Relaxed structures: WMoSi4

A uniaxial stress strained WMoSi4 along [100]. Positive strain is tensile. Indices refer to the conventional cell of the ordered crystal (P2). On the hexagonal axes of the simpler crystal in which Mo and W aren't told apart, [100] is of the type <11-20>. The atoms and the rest of the lattice relaxed, so that the only stress is the imposed one.

WMoSi4 (P2), +1.5% uniaxial strain along [100], relaxed in PBEsol (VASP):
{"group": "P2", "cell": {"a": 4.643, "b": 6.562, "c": 7.92, "beta": 90.02}, "sites": [["Mo", "1c", 0.5, 0.8334, 0], ["Mo", "2e", 0.25, 0.1665, 0.2496], ["Si", "2e", 0.0034, 0.4994, 0.6683], ["Si", "2e", 0.0041, 0.8338, 0.8319], ["Si", "2e", 0.2502, 0.1666, 0.587], ["Si", "2e", 0.2508, 0.1661, 0.9143], ["Si", "2e", 0.4962, 0.8342, 0.6686], ["Si", "2e", 0.4969, 0.4999, 0.8324], ["W", "1a", 0, 0.4999, 0], ["W", "1b", 0, 0.8338, 0.5], ["W", "1d", 0.5, 0.4997, 0.5]]}

WMoSi4 (P2), +3% uniaxial strain along [100], relaxed in PBEsol (VASP):
{"group": "P2", "cell": {"a": 4.712, "b": 6.534, "c": 7.913, "beta": 90.02}, "sites": [["Mo", "1c", 0.5, 0.8333, 0], ["Mo", "2e", 0.25, 0.1665, 0.2496], ["Si", "2e", 0.0037, 0.4994, 0.6685], ["Si", "2e", 0.0044, 0.8339, 0.8316], ["Si", "2e", 0.2503, 0.1666, 0.5867], ["Si", "2e", 0.2509, 0.1661, 0.9146], ["Si", "2e", 0.4958, 0.8342, 0.6688], ["Si", "2e", 0.4966, 0.4999, 0.8322], ["W", "1a", 0, 0.4999, 0], ["W", "1b", 0, 0.8338, 0.5], ["W", "1d", 0.5, 0.4998, 0.5]]}

WMoSi4 (P2), +4.5% uniaxial strain along [100], relaxed in PBEsol (VASP):
{"group": "P2", "cell": {"a": 4.78, "b": 6.507, "c": 7.907, "beta": 90.02}, "sites": [["Mo", "1c", 0.5, 0.8332, 0], ["Mo", "2e", 0.2501, 0.1665, 0.2497], ["Si", "2e", 0.004, 0.4993, 0.6688], ["Si", "2e", 0.0047, 0.8339, 0.8314], ["Si", "2e", 0.2502, 0.1666, 0.5863], ["Si", "2e", 0.2509, 0.166, 0.915], ["Si", "2e", 0.4954, 0.8343, 0.6691], ["Si", "2e", 0.4963, 0.4999, 0.832], ["W", "1a", 0, 0.4999, 0], ["W", "1b", 0, 0.8337, 0.5], ["W", "1d", 0.5, 0.4999, 0.5]]}

WMoSi4 (P2), +4.5% uniaxial strain along [100], other dimensions held, relaxed in PBEsol (VASP):
{"group": "P2", "cell": {"a": 4.78, "b": 6.59, "c": 7.931, "beta": 90.02}, "sites": [["Mo", "1c", 0.5, 0.8333, 0], ["Mo", "2e", 0.2501, 0.1665, 0.2497], ["Si", "2e", 0.0036, 0.4995, 0.6686], ["Si", "2e", 0.0043, 0.8338, 0.8315], ["Si", "2e", 0.2502, 0.1666, 0.5862], ["Si", "2e", 0.2509, 0.1661, 0.9151], ["Si", "2e", 0.4959, 0.8341, 0.6689], ["Si", "2e", 0.4967, 0.4999, 0.8322], ["W", "1a", 0, 0.5, 0], ["W", "1b", 0, 0.8338, 0.5], ["W", "1d", 0.5, 0.4998, 0.5]]}
